PdGa5 (P-62m)

PdGa5 was built from PdZn5 (P-62m) by replacing Zn by Ga.

Method
We optimised the atoms and lattice with plane-wave r2SCAN, keeping the symmetry. For comparison we relaxed it with the hybrid HSE06.

Computing times, on virtual CPUs of a shared AMD EPYC server
Method | k-points | One run
r2SCAN | 10×10×9 | 63 s on 1 CPU
r2SCAN+D3(BJ)-ATM | 10×10×9 | 38 s on 1 CPU
HSE03 | 8×8×7 | 54 s on 6 CPUs
HSE06 | 8×8×7 | 56 s on 6 CPUs
One run is the wall time to compute the 6-atom cell from scratch, at fixed geometry with those k-points, plus any analysis of its bands, orbitals and charges, which differs between methods.

A machine-learned potential finds that this structure, once disturbed, distorts and gains at least 40 meV per atom. The plasma energy is the unscreened one, from the bands' slopes on the Fermi surface, which was sampled on a fine grid of its own, and not on the k-mesh. It is not the plasmon's energy, which is shifted by transitions between bands. Among metals that have been measured, Drude fits to optical data mostly come within 10% of such values for simple and noble metals. They are up to about 40% lower for transition metals and their compounds, and lower still for strongly correlated ones. The mean over directions is a root mean square. The product ρλ of resistivity and mean free path follows from the Fermi surface alone, which was sampled on a fine grid of its own, and not on the k-mesh. It assumes one mean free path λ for all electrons, and gives neither ρ nor λ by itself. The smaller it is, the less resistivity a thin film's or wire's surfaces add. As a guide to real films it is rough: among metals that have been measured, fits to resistivity against thickness match it for some, and are larger for most, at times tenfold. The mean over directions is a harmonic one. HSE06 tends to make a metal's bands too wide and its moments too large, so a GGA is often nearer to measurement.

Structure
The crystal is hexagonal (P-62m). Its primitive cell in POSCAR format:
PdGa5
1.0
4.9966 0 0
-2.4983 4.3272 0
0 0 4.612
Ga Pd
5 1
Direct
0.3333 0.6667 0
0.6667 0.3333 0
0.3183 0 0.5
0.6817 0.6817 0.5
0 0.3183 0.5
0 0 0

Properties
Property | Method and value
Formation energy (eV/atom) | r2SCAN gives −0.051, HSE06 gives −0.152
Volume per atom (Å³) | r2SCAN gives 16.62, HSE06 gives 17.01
Drude plasma energy (mean over directions), in eV | r2SCAN gives 7.54
Resistivity times mean free path, ρλ (mean over directions), in 10⁻¹⁶ Ω m² | r2SCAN gives 9.68

It has no band gap in r2SCAN, and the states at the Fermi level are mainly Ga p and Ga s. It has none in HSE03 or HSE06 either. The machine-learned potential SevenNet-0 has no result, as it relaxes the crystal to another structure.

Experiment
A sample of this composition has been made, with a cell that fits I4/mcm (Ryżyńska et al., 2021).